Relaxed structures: MgCdZnSe3

In MgCdZnSe3, one Zn atom in 6 was replaced by Cu, In or Hg. All runs used one cell of 36 atoms, in which the atoms and the lattice relaxed.

MgCdZnSe3 (Cm), relaxed in r2SCAN+rVV10:
{"group": "Cm", "cell": {"a": 13.811, "b": 4.147, "c": 5.907, "beta": 115.27}, "sites": [["Cd", "2a", 0.4977, 0.5, 0.9946], ["Mg", "2a", 0.1695, 0.5, 0.6709], ["Se", "2a", 0.1753, 0, 0.9279], ["Se", "2a", 0.3291, 0.5, 0.557], ["Se", "2a", 0.4958, 0, 0.2677], ["Zn", "2a", 0.3325, 0, 0.3319]]}

MgCdZnSe3 (Cm), relaxed in HISS:
{"group": "Cm", "cell": {"a": 13.842, "b": 4.161, "c": 5.916, "beta": 115.27}, "sites": [["Cd", "2a", 0.4979, 0.5, 0.9957], ["Mg", "2a", 0.1694, 0.5, 0.6706], ["Se", "2a", 0.1747, 0, 0.9275], ["Se", "2a", 0.3296, 0.5, 0.5587], ["Se", "2a", 0.4958, 0, 0.2659], ["Zn", "2a", 0.3325, 0, 0.3317]]}

Cu substituting for Zn in MgCdZnSe3 (Cm), 1 in 6, spin-polarized, relaxed in r2SCAN:
36
Lattice="4.4586 -6.2864 5.326 -4.4586 -6.2864 -5.326 4.9874 0 -10.5631" pbc="T T T"
Cd 0.534 -6.273 -15.808
Se 1.769 -6.298 -13.46
Cu 1.207 -4.191 -12.379
Cd -1.929 -6.276 -10.632
Cd 4.993 -8.396 -10.482
Se 2.434 -4.191 -10.295
Se 2.355 -8.392 -10.187
Mg 1.818 -6.257 -8.893
Se -0.685 -6.27 -8.281
Se 6.289 -4.191 -8.206
Se 6.228 -8.37 -8.134
Zn -1.29 -8.358 -7.066
Zn -1.306 -4.191 -7.062
Zn 5.635 -6.255 -7.013
Zn 5.635 -2.127 -7.013
Se 3.256 -10.477 -6.761
Se 3.201 -6.258 -6.717
Se 3.201 -2.124 -6.717
Cd 2.529 -8.393 -5.306
Cd 2.464 -4.191 -5.243
Se -0.11 -8.37 -4.911
Se 6.814 -6.276 -4.861
Se -0.165 -4.191 -4.882
Mg 6.277 -8.411 -3.567
Mg -0.706 -6.294 -3.515
Mg 6.228 -4.191 -3.507
Se 3.773 -8.399 -2.955
Se 3.732 -4.191 -2.919
Zn 3.169 -6.31 -1.74
Se 0.727 -10.477 -1.385
Se 0.744 -6.319 -1.392
Se 0.744 -2.063 -1.392
Cd 0.078 -4.191 0.019
Se 4.349 -6.298 0.415
Mg 3.753 -8.374 1.811
Mg 3.805 -4.191 1.772

Cu substituting for Zn in MgCdZnSe3 (Cm), 1 in 6, spin-polarized, relaxed in PBEsol:
36
Lattice="4.4092 -6.2279 5.3152 -4.4092 -6.2279 -5.3152 4.976 0 -10.5784" pbc="T T T"
Cd 0.587 -6.227 -15.825
Se 1.776 -6.215 -13.49
Cu 1.227 -4.152 -12.378
Cd -1.886 -6.21 -10.614
Cd 4.996 -8.305 -10.51
Se 2.408 -4.152 -10.293
Se 2.382 -8.307 -10.213
Mg 1.831 -6.199 -8.881
Se -0.675 -6.218 -8.274
Se 6.185 -8.316 -8.174
Se 6.236 -4.152 -8.226
Zn -1.269 -8.29 -7.065
Zn -1.279 -4.152 -7.064
Zn 5.62 -6.219 -7.04
Zn 5.62 -2.085 -7.04
Se 3.269 -10.38 -6.739
Se 3.205 -6.214 -6.702
Se 3.205 -2.09 -6.702
Cd 2.523 -8.322 -5.298
Cd 2.483 -4.152 -5.252
Se -0.091 -8.294 -4.926
Se 6.791 -6.225 -4.898
Se -0.125 -4.152 -4.91
Mg 6.24 -8.333 -3.566
Mg -0.697 -6.229 -3.524
Mg 6.216 -4.152 -3.523
Se 3.734 -8.314 -2.959
Se 3.715 -4.152 -2.933
Zn 3.141 -6.242 -1.75
Se 0.724 -10.38 -1.38
Se 0.734 -6.24 -1.39
Se 0.734 -2.064 -1.39
Cd 0.033 -4.152 0.036
Se 4.318 -6.237 0.389
Mg 3.712 -8.303 1.791
Mg 3.76 -4.152 1.763

Cu substituting for Zn in MgCdZnSe3 (Cm), 1 in 6, spin-polarized, relaxed in r2SCAN+rVV10:
36
Lattice="4.4417 -6.2594 5.3029 -4.4417 -6.2594 -5.3029 4.9622 0 -10.512" pbc="T T T"
Cd 0.524 -6.245 -15.729
Se 1.755 -6.272 -13.394
Cu 1.201 -4.173 -12.327
Cd -1.924 -6.248 -10.585
Cd 4.966 -8.36 -10.426
Se 2.424 -4.173 -10.252
Se 2.34 -8.356 -10.138
Mg 1.807 -6.227 -8.853
Se -0.686 -6.241 -8.244
Se 6.263 -4.173 -8.165
Se 6.197 -8.333 -8.091
Zn -1.286 -8.319 -7.036
Zn 5.607 -6.225 -6.978
Zn -1.304 -4.173 -7.031
Zn 5.607 -2.121 -6.978
Se 3.244 -10.432 -6.731
Se 3.183 -6.229 -6.685
Se 3.183 -2.117 -6.685
Cd 2.518 -8.358 -5.282
Cd 2.447 -4.173 -5.213
Se -0.11 -8.333 -4.89
Se -0.171 -4.173 -4.858
Se 6.781 -6.249 -4.835
Mg 6.249 -8.379 -3.55
Mg -0.705 -6.269 -3.496
Mg 6.196 -4.173 -3.487
Se 3.756 -8.364 -2.941
Se 3.711 -4.173 -2.902
Zn 3.156 -6.286 -1.733
Se 0.723 -10.432 -1.376
Se 0.742 -6.295 -1.385
Se 0.742 -2.051 -1.385
Cd 0.083 -4.173 0.019
Se 4.332 -6.273 0.413
Mg 3.736 -8.337 1.807
Mg 3.794 -4.173 1.764

Cu substituting for Zn in MgCdZnSe3 (Cm), 1 in 6, spin-polarized, relaxed in HISS:
36
Lattice="4.4469 -6.2759 5.3159 -4.4469 -6.2759 -5.3159 4.9802 0 -10.5479" pbc="T T T"
Cd 0.543 -6.263 -15.789
Se 1.766 -6.294 -13.443
Cu 1.207 -4.184 -12.354
Cd -1.924 -6.265 -10.615
Cd 4.99 -8.38 -10.473
Se 2.449 -4.184 -10.279
Se 2.365 -8.375 -10.17
Mg 1.82 -6.245 -8.875
Se -0.682 -6.258 -8.276
Se 6.27 -4.184 -8.203
Se 6.213 -8.35 -8.127
Zn -1.282 -8.344 -7.057
Zn -1.3 -4.184 -7.051
Zn 5.62 -6.24 -6.994
Zn 5.62 -2.128 -6.994
Se 3.234 -10.46 -6.751
Se 3.188 -6.248 -6.695
Se 3.188 -2.119 -6.695
Cd 2.523 -8.378 -5.299
Cd 2.456 -4.184 -5.238
Se -0.102 -8.359 -4.903
Se 6.812 -6.269 -4.854
Se -0.159 -4.184 -4.872
Mg 6.267 -8.398 -3.559
Mg -0.702 -6.287 -3.509
Mg 6.213 -4.184 -3.514
Se 3.764 -8.386 -2.961
Se 3.722 -4.184 -2.927
Zn 3.165 -6.3 -1.741
Se 0.722 -10.46 -1.375
Se 0.74 -6.311 -1.385
Se 0.74 -2.057 -1.385
Cd 0.09 -4.184 0.007
Se 4.345 -6.285 0.413
Mg 3.745 -8.357 1.806
Mg 3.794 -4.184 1.771

Cu substituting for Zn in MgCdZnSe3 (Cm), 1 in 6, spin-polarized, relaxed in HSE06:
36
Lattice="4.4713 -6.3099 5.34 -4.4713 -6.3099 -5.34 5.0024 0 -10.5915" pbc="T T T"
Cd 0.539 -6.296 -15.856
Se 1.775 -6.324 -13.5
Cu 1.21 -4.207 -12.404
Cd -1.938 -6.3 -10.664
Cd 5.01 -8.427 -10.515
Se 2.454 -4.207 -10.317
Se 2.371 -8.422 -10.208
Mg 1.826 -6.28 -8.916
Se -0.684 -6.292 -8.315
Se 6.246 -8.399 -8.16
Se 6.306 -4.207 -8.238
Zn -1.29 -8.389 -7.085
Zn -1.307 -4.207 -7.08
Zn 5.648 -6.275 -7.025
Zn 5.648 -2.139 -7.025
Se 3.251 -10.516 -6.781
Se 3.2 -6.282 -6.729
Se 3.2 -2.131 -6.729
Cd 2.534 -8.423 -5.324
Cd 2.467 -4.207 -5.261
Se -0.106 -8.403 -4.916
Se 6.842 -6.301 -4.868
Se -0.162 -4.207 -4.886
Mg 6.298 -8.443 -3.576
Mg -0.708 -6.32 -3.523
Mg 6.245 -4.207 -3.524
Se 3.788 -8.431 -2.975
Se 3.745 -4.207 -2.94
Zn 3.181 -6.334 -1.745
Se 0.723 -10.516 -1.384
Se 0.74 -6.345 -1.393
Se 0.74 -2.068 -1.393
Cd 0.087 -4.207 0.008
Se 4.366 -6.32 0.424
Mg 3.764 -8.403 1.817
Mg 3.814 -4.207 1.779

In substituting for Zn in MgCdZnSe3 (Cm), 1 in 6, relaxed in r2SCAN:
36
Lattice="4.4267 -6.3526 5.3838 -4.4267 -6.3526 -5.3838 5.0561 0 -10.7651" pbc="T T T"
Se 1.912 -6.629 -13.89
In 1.4 -4.235 -12.671
Cd -1.874 -6.363 -10.704
Se 2.423 -8.47 -10.345
Se 2.509 -4.235 -10.187
Mg 1.871 -6.386 -8.923
Se 6.339 -8.194 -8.507
Se 6.339 -4.235 -8.368
Se -0.648 -6.352 -8.35
Zn -1.271 -4.235 -7.164
Zn 5.685 -6.257 -7.134
Zn 5.685 -2.213 -7.134
Se 3.171 -10.588 -6.785
Se 3.259 -6.352 -6.759
Se 3.259 -2.118 -6.759
Cd 2.553 -8.46 -5.32
Cd 2.503 -4.235 -5.348
Se -0.086 -8.499 -5.013
Se 6.85 -6.353 -4.961
Se -0.138 -4.235 -4.985
Mg -0.639 -6.392 -3.673
Mg 6.265 -4.235 -3.612
Mg 6.298 -8.437 -3.539
Se 3.779 -8.471 -2.966
Se 3.759 -4.235 -3.005
Zn 3.163 -6.341 -1.794
Zn 3.163 -2.129 -1.794
Se 0.72 -6.318 -1.487
Se 0.72 -2.153 -1.487
Se 0.719 -10.588 -1.421
Cd -0.012 -8.423 -0.059
Cd -0.012 -0.047 -0.059
Cd 0.069 -4.235 0.035
Se 4.341 -6.323 0.37
Mg 3.788 -8.43 1.711
Mg 3.786 -4.235 1.77

In substituting for Zn in MgCdZnSe3 (Cm), 1 in 6, relaxed in PBEsol:
36
Lattice="4.4084 -6.3126 5.3569 -4.4084 -6.3126 -5.3569 5.035 0 -10.7112" pbc="T T T"
Se 1.896 -6.558 -13.816
In 1.358 -4.208 -12.586
Cd -1.873 -6.331 -10.648
Se 2.427 -8.415 -10.31
Se 2.51 -4.208 -10.151
Mg 1.861 -6.35 -8.878
Se 6.304 -8.172 -8.459
Se -0.658 -6.313 -8.312
Se 6.302 -4.208 -8.328
Zn 5.663 -6.227 -7.103
Zn -1.265 -4.208 -7.134
Zn 5.663 -2.19 -7.103
Se 3.136 -10.521 -6.735
Se 3.253 -6.313 -6.718
Se 3.253 -2.104 -6.718
Cd 2.536 -8.398 -5.291
Cd 2.503 -4.208 -5.325
Se -0.082 -8.442 -4.997
Se 6.836 -6.314 -4.953
Se -0.116 -4.208 -4.979
Mg -0.629 -6.343 -3.649
Mg 6.231 -4.208 -3.603
Mg 6.269 -8.379 -3.521
Se 3.75 -8.417 -2.955
Se 3.729 -4.208 -2.991
Zn 3.148 -6.303 -1.788
Zn 3.148 -2.114 -1.788
Se 0.722 -6.28 -1.461
Se 0.722 -2.137 -1.461
Se 0.725 -10.521 -1.403
Cd -0.006 -8.376 -0.057
Cd -0.006 -0.04 -0.057
Cd 0.074 -4.208 0.036
Se 4.326 -6.287 0.36
Mg 3.779 -8.386 1.708
Mg 3.771 -4.208 1.765

In substituting for Zn in MgCdZnSe3 (Cm), 1 in 6, relaxed in r2SCAN+rVV10:
36
Lattice="4.4062 -6.3269 5.3603 -4.4062 -6.3269 -5.3603 5.0304 0 -10.7163" pbc="T T T"
Se 1.9 -6.615 -13.831
In 1.409 -4.218 -12.63
Cd -1.86 -6.333 -10.656
Se 2.408 -8.436 -10.296
Se 2.493 -4.218 -10.143
Mg 1.86 -6.36 -8.883
Se 6.307 -8.148 -8.47
Se -0.648 -6.326 -8.309
Se 6.308 -4.218 -8.327
Zn 5.651 -6.227 -7.096
Zn 5.651 -2.209 -7.096
Se 3.169 -10.545 -6.756
Se 3.238 -6.325 -6.725
Se 3.238 -2.111 -6.725
Cd 2.546 -8.43 -5.295
Cd 2.483 -4.218 -5.319
Se -0.083 -8.467 -4.994
Se -0.145 -4.218 -4.961
Se 6.814 -6.327 -4.935
Mg -0.637 -6.369 -3.658
Mg 6.238 -4.218 -3.591
Mg 6.266 -8.403 -3.523
Se 3.742 -4.218 -2.99
Se 3.759 -8.437 -2.948
Zn 3.139 -10.545 -1.775
Zn 3.147 -6.314 -1.787
Zn 3.147 -2.122 -1.787
Se 0.714 -6.29 -1.482
Se 0.714 -2.146 -1.482
Se 0.714 -10.545 -1.412
Cd -0.014 -8.388 -0.061
Cd -0.014 -0.048 -0.061
Cd 0.069 -4.218 0.038
Se 4.323 -6.295 0.367
Mg 3.769 -8.394 1.702
Mg 3.769 -4.218 1.762

In substituting for Zn in MgCdZnSe3 (Cm), 1 in 6, relaxed in HSE06:
36
Lattice="4.4419 -6.365 5.3984 -4.4419 -6.365 -5.3984 5.0803 0 -10.8001" pbc="T T T"
Se 1.929 -6.601 -13.93
In 1.371 -4.243 -12.683
Cd -1.891 -6.383 -10.739
Se 2.447 -8.486 -10.375
Se 2.524 -4.243 -10.228
Mg 1.884 -6.399 -8.952
Se 6.371 -8.251 -8.531
Se -0.643 -6.365 -8.391
Se 6.368 -4.243 -8.411
Zn 5.718 -6.282 -7.165
Zn -1.269 -4.243 -7.187
Zn 5.718 -2.205 -7.165
Se 3.163 -10.608 -6.798
Se 3.274 -6.367 -6.783
Se 3.274 -2.12 -6.783
Cd 2.524 -4.243 -5.373
Cd 2.551 -8.469 -5.34
Se -0.087 -8.511 -5.017
Se 6.889 -6.366 -4.976
Se -0.118 -4.243 -4.999
Mg -0.636 -6.396 -3.676
Mg 6.326 -8.453 -3.554
Mg 6.289 -4.243 -3.63
Se 3.799 -8.487 -2.993
Se 3.779 -4.243 -3.026
Zn 3.178 -6.356 -1.801
Zn 3.178 -2.131 -1.801
Se 0.719 -6.333 -1.483
Se 0.719 -2.153 -1.483
Se 0.72 -10.608 -1.425
Cd -0.009 -8.445 -0.057
Cd -0.009 -0.042 -0.057
Cd 0.066 -4.243 0.029
Se 4.355 -6.34 0.382
Mg 3.806 -8.455 1.723
Mg 3.799 -4.243 1.778

Hg substituting for Zn in MgCdZnSe3 (Cm), 1 in 6, relaxed in r2SCAN:
36
Lattice="4.4314 -6.2922 5.3801 -4.4314 -6.2922 -5.3801 5.0694 0 -10.7643" pbc="T T T"
Se 1.925 -6.448 -13.859
Hg 1.302 -4.195 -12.572
Cd -1.892 -6.306 -10.701
Se 2.441 -8.387 -10.368
Se 2.543 -4.195 -10.214
Mg 1.885 -6.316 -8.949
Se 6.356 -8.233 -8.478
Se -0.634 -6.292 -8.366
Se 6.354 -4.195 -8.364
Zn -1.258 -8.394 -7.172
Zn 5.705 -6.254 -7.154
Zn -1.26 -4.195 -7.166
Zn 5.705 -2.136 -7.154
Se 3.107 -10.487 -6.792
Se 3.278 -6.301 -6.785
Se 3.278 -2.088 -6.785
Cd 2.534 -4.195 -5.362
Cd 2.539 -8.376 -5.321
Se -0.098 -8.401 -5
Se 6.873 -6.295 -4.987
Se -0.103 -4.195 -4.999
Mg 6.316 -8.366 -3.569
Mg -0.642 -6.304 -3.642
Mg 6.266 -4.195 -3.635
Se 3.797 -8.39 -2.986
Se 3.766 -4.195 -3.012
Zn 3.173 -6.288 -1.791
Se 0.736 -6.272 -1.47
Se 0.736 -2.117 -1.47
Se 0.738 -10.487 -1.436
Cd -0.002 -8.365 -0.028
Cd 0.075 -4.195 0.039
Cd -0.002 -0.025 -0.028
Se 4.333 -6.281 0.38
Mg 3.789 -8.378 1.738
Mg 3.785 -4.195 1.772

Hg substituting for Zn in MgCdZnSe3 (Cm), 1 in 6, relaxed in PBEsol:
36
Lattice="4.4072 -6.2577 5.3507 -4.4072 -6.2577 -5.3507 5.043 0 -10.7065" pbc="T T T"
Se 1.902 -6.407 -13.783
Hg 1.295 -4.172 -12.499
Cd -1.882 -6.272 -10.645
Se 2.44 -8.34 -10.326
Se 2.541 -4.172 -10.17
Mg 1.872 -6.282 -8.9
Se 6.309 -8.194 -8.432
Se -0.645 -6.257 -8.323
Se 6.309 -4.172 -8.319
Zn 5.672 -6.221 -7.119
Zn -1.255 -4.172 -7.131
Zn 5.672 -2.122 -7.119
Se 3.098 -10.429 -6.744
Se 3.262 -6.266 -6.737
Se 3.262 -2.078 -6.737
Cd 2.525 -8.33 -5.294
Cd 2.526 -4.172 -5.332
Se -0.09 -8.353 -4.984
Se 6.848 -6.261 -4.975
Se -0.089 -4.172 -4.986
Mg -0.639 -6.266 -3.62
Mg 6.236 -4.172 -3.617
Mg 6.279 -8.319 -3.55
Se 3.762 -8.344 -2.973
Se 3.737 -4.172 -2.995
Zn 3.155 -6.254 -1.785
Zn 3.155 -2.089 -1.785
Se 0.737 -10.429 -1.412
Se 0.735 -6.236 -1.448
Se 0.735 -2.107 -1.448
Cd 0.002 -8.318 -0.028
Cd 0.079 -4.172 0.042
Cd 0.002 -0.026 -0.028
Se 4.318 -6.248 0.367
Mg 3.768 -8.335 1.731
Mg 3.766 -4.172 1.765

Hg substituting for Zn in MgCdZnSe3 (Cm), 1 in 6, relaxed in r2SCAN+rVV10:
36
Lattice="4.4114 -6.2622 5.3575 -4.4114 -6.2622 -5.3575 5.0469 0 -10.7193" pbc="T T T"
Se 1.916 -6.42 -13.801
Hg 1.299 -4.175 -12.524
Cd -1.882 -6.275 -10.653
Se 2.43 -8.347 -10.325
Se 2.533 -4.175 -10.174
Mg 1.876 -6.285 -8.912
Se 6.327 -8.192 -8.443
Se -0.631 -6.262 -8.329
Se 6.326 -4.175 -8.327
Zn -1.251 -8.354 -7.143
Zn 5.678 -6.223 -7.124
Zn -1.254 -4.175 -7.138
Zn 5.678 -2.126 -7.124
Se 3.096 -10.437 -6.764
Se 3.262 -6.271 -6.756
Se 3.262 -2.078 -6.756
Cd 2.529 -8.337 -5.296
Cd 2.521 -4.175 -5.338
Se -0.098 -8.361 -4.98
Se 6.842 -6.265 -4.968
Se -0.105 -4.175 -4.979
Mg 6.288 -8.327 -3.554
Mg -0.639 -6.273 -3.626
Mg 6.239 -4.175 -3.619
Se 3.781 -8.35 -2.972
Se 3.749 -4.175 -2.999
Zn 3.16 -6.258 -1.786
Se 0.733 -6.242 -1.465
Se 0.733 -2.108 -1.465
Se 0.735 -10.437 -1.429
Cd -0.003 -8.325 -0.027
Cd 0.077 -4.175 0.041
Cd -0.003 -0.025 -0.027
Se 4.314 -6.251 0.377
Mg 3.772 -8.338 1.731
Mg 3.769 -4.175 1.766

Hg substituting for Zn in MgCdZnSe3 (Cm), 1 in 6, relaxed in HISS:
36
Lattice="4.4201 -6.2773 5.3654 -4.4201 -6.2773 -5.3654 5.0579 0 -10.7361" pbc="T T T"
Se 1.916 -6.413 -13.819
Hg 1.295 -4.185 -12.53
Cd -1.888 -6.291 -10.68
Se 2.445 -8.368 -10.341
Se 2.536 -4.185 -10.2
Mg 1.88 -6.3 -8.927
Se 6.336 -8.234 -8.454
Se -0.637 -6.277 -8.355
Se 6.334 -4.185 -8.352
Zn -1.255 -8.373 -7.152
Zn 5.693 -6.244 -7.139
Zn -1.256 -4.185 -7.148
Zn 5.693 -2.126 -7.139
Se 3.111 -10.462 -6.768
Se 3.266 -6.285 -6.763
Se 3.266 -2.085 -6.763
Cd 2.532 -4.185 -5.351
Cd 2.532 -8.356 -5.315
Se -0.091 -8.379 -4.984
Se 6.865 -6.279 -4.976
Se -0.091 -4.185 -4.986
Mg 6.3 -8.347 -3.562
Mg -0.641 -6.286 -3.627
Mg 6.256 -4.185 -3.622
Se 3.783 -8.37 -2.989
Se 3.757 -4.185 -3.01
Zn 3.165 -6.274 -1.787
Se 0.73 -6.259 -1.454
Se 0.73 -2.111 -1.454
Se 0.732 -10.462 -1.423
Cd 0.001 -8.347 -0.026
Cd 0.069 -4.185 0.035
Cd 0.001 -0.023 -0.026
Se 4.329 -6.269 0.381
Mg 3.779 -8.361 1.739
Mg 3.775 -4.185 1.769

Hg substituting for Zn in MgCdZnSe3 (Cm), 1 in 6, relaxed in HSE06:
36
Lattice="4.443 -6.3115 5.3921 -4.443 -6.3115 -5.3921 5.0828 0 -10.7883" pbc="T T T"
Se 1.93 -6.448 -13.89
Hg 1.301 -4.208 -12.589
Cd -1.9 -6.324 -10.733
Se 2.455 -8.413 -10.385
Se 2.546 -4.208 -10.241
Mg 1.889 -6.334 -8.97
Se 6.373 -8.279 -8.498
Se -0.635 -6.312 -8.397
Se 6.37 -4.208 -8.395
Zn -1.261 -8.418 -7.187
Zn 5.723 -6.279 -7.173
Zn -1.262 -4.208 -7.182
Zn 5.723 -2.137 -7.173
Se 3.122 -10.519 -6.805
Se 3.279 -6.32 -6.8
Se 3.279 -2.096 -6.8
Cd 2.543 -4.208 -5.378
Cd 2.543 -8.402 -5.341
Se -0.094 -8.425 -5.002
Se 6.898 -6.313 -4.993
Se -0.094 -4.208 -5.003
Mg 6.332 -8.393 -3.578
Mg -0.644 -6.321 -3.645
Mg 6.288 -4.208 -3.64
Se 3.808 -8.415 -3.005
Se 3.781 -4.208 -3.027
Zn 3.182 -6.308 -1.795
Se 0.731 -6.293 -1.465
Se 0.731 -2.122 -1.465
Se 0.732 -10.519 -1.435
Cd 0 -8.392 -0.027
Cd 0.067 -4.208 0.034
Cd 0 -0.023 -0.027
Se 4.349 -6.302 0.39
Mg 3.799 -8.406 1.747
Mg 3.795 -4.208 1.778
